Relaxed structures: NiSe

Biaxial strain was applied to a sheet of NiSe in its plane. Positive strain is tensile. Only the atoms relaxed in the strained cells.

A sheet of NiSe, relaxed in PBEsol (VASP):
4
Lattice="3.7974 0 0 0 3.7974 0 0 0 16.0474" pbc="T T F"
Se 1.899 0 6.711
Ni 0 0 8.024
Ni 1.899 1.899 8.024
Se 0 1.899 9.336

A sheet of NiSe, +1% biaxial strain in its plane, relaxed in PBEsol (VASP):
4
Lattice="3.8344 0 0 0 3.8344 0 0 0 16.0474" pbc="T T F"
Se 1.917 0 6.737
Ni 0 0 8.024
Ni 1.917 1.917 8.024
Se 0 1.917 9.311

A sheet of NiSe, +2% biaxial strain in its plane, relaxed in PBEsol (VASP):
4
Lattice="3.8723 0 0 0 3.8723 0 0 0 16.0474" pbc="T T F"
Se 1.936 0 6.762
Ni 0 0 8.024
Ni 1.936 1.936 8.024
Se 0 1.936 9.285

A sheet of NiSe, +4% biaxial strain in its plane, relaxed in PBEsol (VASP):
4
Lattice="3.9483 0 0 0 3.9483 0 0 0 16.0474" pbc="T T F"
Se 1.974 0 6.813
Ni 0 0 8.024
Ni 1.974 1.974 8.024
Se 0 1.974 9.235
